Relaxed structures: Zr2MoSi2

Shear strain was applied to Zr2MoSi2 between [110] and [001]. The strain is the decrease of the right angle between them, in hundredths of a radian. Indices refer to the conventional cell of the ordered crystal (P4/mbm). Only the atoms relaxed in the strained cells.

Zr2MoSi2 (P4/mbm), relaxed in PBEsol (VASP):
{"group": "P4/mbm", "cell": {"a": 6.674, "c": 3.762}, "sites": [["Mo", "2b", 0, 0, 0.5], ["Si", "4h", 0.1279, 0.3721, 0.5], ["Zr", "4g", 0.1748, 0.6748, 0]]}

Zr2MoSi2 (P4/mbm), relaxed in BEEF-vdW (VASP):
{"group": "P4/mbm", "cell": {"a": 6.729, "c": 3.798}, "sites": [["Mo", "2b", 0, 0, 0.5], ["Si", "4h", 0.1272, 0.3728, 0.5], ["Zr", "4g", 0.175, 0.675, 0]]}

Zr2MoSi2 (P4/mbm), +1.8% shear strain between [110] and [001], relaxed in r2SCAN (VASP):
{"group": "C2/m", "cell": {"a": 9.495, "b": 9.495, "c": 3.799, "beta": 91.03}, "sites": [["Mo", "4f", 0.25, 0.25, 0.5], ["Si", "4h", 0, 0.1273, 0.5], ["Si", "4i", 0.1272, 0.5, 0.4984], ["Zr", "4g", 0, 0.3249, 0], ["Zr", "4i", 0.1751, 0, 0.0006]]}

Zr2MoSi2 (P4/mbm), +1.8% shear strain between [110] and [001], relaxed in PBEsol (VASP):
{"group": "C2/m", "cell": {"a": 9.439, "b": 9.439, "c": 3.762, "beta": 91.03}, "sites": [["Mo", "4f", 0.25, 0.25, 0.5], ["Si", "4h", 0, 0.1279, 0.5], ["Si", "4i", 0.1279, 0.5, 0.4984], ["Zr", "4g", 0, 0.3252, 0], ["Zr", "4i", 0.1748, 0, 0.0006]]}

Zr2MoSi2 (P4/mbm), +3.6% shear strain between [110] and [001], relaxed in r2SCAN (VASP):
{"group": "C2/m", "cell": {"a": 9.496, "b": 9.495, "c": 3.799, "beta": 92.06}, "sites": [["Mo", "4f", 0.25, 0.25, 0.5], ["Si", "4h", 0, 0.1273, 0.5], ["Si", "4i", 0.1272, 0.5, 0.4968], ["Zr", "4g", 0, 0.3248, 0], ["Zr", "4i", 0.175, 0, 0.0012]]}

Zr2MoSi2 (P4/mbm), +3.6% shear strain between [110] and [001], relaxed in PBEsol (VASP):
{"group": "C2/m", "cell": {"a": 9.44, "b": 9.439, "c": 3.763, "beta": 92.06}, "sites": [["Mo", "4f", 0.25, 0.25, 0.5], ["Si", "4h", 0, 0.1279, 0.5], ["Si", "4i", 0.1278, 0.5, 0.4967], ["Zr", "4g", 0, 0.3251, 0], ["Zr", "4i", 0.1748, 0, 0.0012]]}

Zr2MoSi2 (P4/mbm), +5.4% shear strain between [110] and [001], relaxed in r2SCAN (VASP):
{"group": "C2/m", "cell": {"a": 9.498, "b": 9.495, "c": 3.8, "beta": 93.09}, "sites": [["Mo", "4f", 0.25, 0.25, 0.5], ["Si", "4h", 0, 0.1273, 0.5], ["Si", "4i", 0.1271, 0.5, 0.4952], ["Zr", "4g", 0, 0.3247, 0], ["Zr", "4i", 0.175, 0, 0.0018]]}

Zr2MoSi2 (P4/mbm), +5.4% shear strain between [110] and [001], relaxed in PBEsol (VASP):
{"group": "C2/m", "cell": {"a": 9.442, "b": 9.439, "c": 3.764, "beta": 93.09}, "sites": [["Mo", "4f", 0.25, 0.25, 0.5], ["Si", "4h", 0, 0.128, 0.5], ["Si", "4i", 0.1277, 0.5, 0.4951], ["Zr", "4g", 0, 0.325, 0], ["Zr", "4i", 0.1747, 0, 0.0018]]}

Zr2MoSi2 (P4/mbm), +5.4% shear strain between [110] and [001], relaxed in BEEF-vdW (VASP):
{"group": "C2/m", "cell": {"a": 9.52, "b": 9.516, "c": 3.799, "beta": 93.09}, "sites": [["Mo", "4f", 0.25, 0.25, 0.5], ["Si", "4h", 0, 0.1273, 0.5], ["Si", "4i", 0.127, 0.5, 0.4952], ["Zr", "4g", 0, 0.3248, 0], ["Zr", "4i", 0.175, 0, 0.0018]]}
